Relaxed structures: RbK4CuO2Se

In RbK4CuO2Se, every Se atom was replaced by S or Te. Each began in the structure of RbK4CuO2Se, and the atoms and the lattice relaxed within its symmetry.

RbK4CuO2Se (P4/mmm), relaxed in vdW-DF-cx (VASP):
{"group": "P4/mmm", "cell": {"a": 5.258, "c": 9.075}, "sites": [["Cu", "1b", 0, 0, 0.5], ["K", "4i", 0, 0.5, 0.2585], ["O", "2g", 0, 0, 0.302], ["Rb", "1a", 0, 0, 0], ["Se", "1c", 0.5, 0.5, 0]]}

RbK4CuO2Se (P4/mmm), relaxed in r2SCAN+D4 (our DFT code):
{"group": "P4/mmm", "cell": {"a": 5.248, "c": 9.043}, "sites": [["Cu", "1b", 0, 0, 0.5], ["K", "4i", 0, 0.5, 0.2583], ["O", "2g", 0, 0, 0.3031], ["Rb", "1a", 0, 0, 0], ["Se", "1c", 0.5, 0.5, 0]]}

RbK4CuO2S (P4/mmm), relaxed in PBEsol (our DFT code):
{"group": "P4/mmm", "cell": {"a": 5.174, "c": 8.945}, "sites": [["Cu", "1b", 0, 0, 0.5], ["K", "4i", 0, 0.5, 0.2528], ["O", "2g", 0, 0, 0.301], ["Rb", "1a", 0, 0, 0], ["S", "1c", 0.5, 0.5, 0]]}

RbK4CuO2S (P4/mmm), relaxed in vdW-DF-cx (VASP):
{"group": "P4/mmm", "cell": {"a": 5.197, "c": 9.025}, "sites": [["Cu", "1b", 0, 0, 0.5], ["K", "4i", 0, 0.5, 0.2528], ["O", "2g", 0, 0, 0.301], ["Rb", "1a", 0, 0, 0], ["S", "1c", 0.5, 0.5, 0]]}

RbK4CuO2Te (P4/mmm), relaxed in PBEsol (our DFT code):
{"group": "P4/mmm", "cell": {"a": 5.342, "c": 9.099}, "sites": [["Cu", "1b", 0, 0, 0.5], ["K", "4i", 0, 0.5, 0.2682], ["O", "2g", 0, 0, 0.3042], ["Rb", "1a", 0, 0, 0], ["Te", "1c", 0.5, 0.5, 0]]}

RbK4CuO2Te (P4/mmm), relaxed in vdW-DF-cx (VASP):
{"group": "P4/mmm", "cell": {"a": 5.367, "c": 9.175}, "sites": [["Cu", "1b", 0, 0, 0.5], ["K", "4i", 0, 0.5, 0.2683], ["O", "2g", 0, 0, 0.304], ["Rb", "1a", 0, 0, 0], ["Te", "1c", 0.5, 0.5, 0]]}

RbK4CuO2Te (P4/mmm), relaxed in r2SCAN+D4 (our DFT code):
{"group": "P4/mmm", "cell": {"a": 5.365, "c": 9.148}, "sites": [["Cu", "1b", 0, 0, 0.5], ["K", "4i", 0, 0.5, 0.2686], ["O", "2g", 0, 0, 0.3053], ["Rb", "1a", 0, 0, 0], ["Te", "1c", 0.5, 0.5, 0]]}

RbK4CuO2Te (P4/mmm), held on the lattice of RbK4CuO2Se, relaxed in r2SCAN (our DFT code):
{"group": "P4/mmm", "cell": {"a": 5.266, "c": 9.061}, "sites": [["Cu", "1b", 0, 0, 0.5], ["K", "4i", 0, 0.5, 0.2685], ["O", "2g", 0, 0, 0.3042], ["Rb", "1a", 0, 0, 0], ["Te", "1c", 0.5, 0.5, 0]]}

RbK4CuO2Te (P4/mmm), held on the lattice of RbK4CuO2Se, relaxed in PBEsol (our DFT code):
{"group": "P4/mmm", "cell": {"a": 5.234, "c": 8.996}, "sites": [["Cu", "1b", 0, 0, 0.5], ["K", "4i", 0, 0.5, 0.2681], ["O", "2g", 0, 0, 0.3029], ["Rb", "1a", 0, 0, 0], ["Te", "1c", 0.5, 0.5, 0]]}

RbK4CuO2Te (P4/mmm), held on the lattice of RbK4CuO2Se, relaxed in vdW-DF-cx (VASP):
{"group": "P4/mmm", "cell": {"a": 5.258, "c": 9.075}, "sites": [["Cu", "1b", 0, 0, 0.5], ["K", "4i", 0, 0.5, 0.2681], ["O", "2g", 0, 0, 0.3028], ["Rb", "1a", 0, 0, 0], ["Te", "1c", 0.5, 0.5, 0]]}
